Crystal record: K2CrOF5 (Cmcm)

The starting structure is Materials Project mp-1105719.

Method
r2SCAN: meta-GGA DFT (our DFT code), gave the structure
PBEsol: plane-wave DFT (our DFT code), relaxed for itself

Computing times, on virtual CPUs of a shared AMD EPYC server
Method | k-points | One run
r2SCAN (our DFT code) | 4×4×3 | 1.7 min on 1 CPU
r2SCAN (VASP) | 4×4×3 | not given
PBEsol (our DFT code) | 4×4×3 | 56 s on 1 CPU
TM (VASP) | 4×4×3 | not given
r2SCAN+rVV10 (our DFT code) | 4×4×3 | 37 s on 2 CPUs
HSE06 (our DFT code) | 4×4×3 | 50 s on 6 CPUs
DD-r2SCANH (our DFT code) | 2×2×2 | 2.3 min on 2 CPUs
One run is the wall time to compute the 18-atom cell from scratch, at fixed geometry with those k-points, plus any analysis of its bands, orbitals and charges, which differs between methods. One run of DD-r2SCANH (our DFT code) leaves out the run for its permittivity.

r2SCAN often misses the gap of magnetic compounds like this one. Bulk K2CrOF5 was computed with parallel spins. At its relaxed geometry under PBEsol, one antiparallel start ends within 15 meV per magnetic atom, so the true order is left open.

Structure
data_K2CrOF5
_symmetry_space_group_name_H-M 'Cmcm'
_symmetry_Int_Tables_number 63
_cell_length_a 8.471
_cell_length_b 7.78
_cell_length_c 8.19
_cell_angle_alpha 90
_cell_angle_beta 90
_cell_angle_gamma 90
loop_
_atom_site_label
_atom_site_fract_x
_atom_site_fract_y
_atom_site_fract_z
O1 0 0.4936 0.25
F1 0 0.0427 0.25
F2 0 0.2662 0.0268
F3 0.2162 0.2646 0.25
K1 0.2172 0 0
Cr1 0 0.2925 0.25

Cr has 5 F at 1.84 to 1.94 and 1 O at 1.56 Å.

Properties
Property | Method and value
Formation energy (eV/atom) | r2SCAN gives −2.797, PBEsol gives −2.587
Bulk modulus (GPa) | PBEsol gives 19
Shear modulus (GPa) | PBEsol gives 8

PBEsol+DMFT in the program w2dynamics has no result, as its self-consistent loop didn't settle.

Stability
At 0 K, PBEsol finds no imaginary vibration at the zone centre, though the machine-learned potential MACE-MPA-0 finds it unstable, with imaginary vibration at the zone centre (down to 28i cm⁻¹).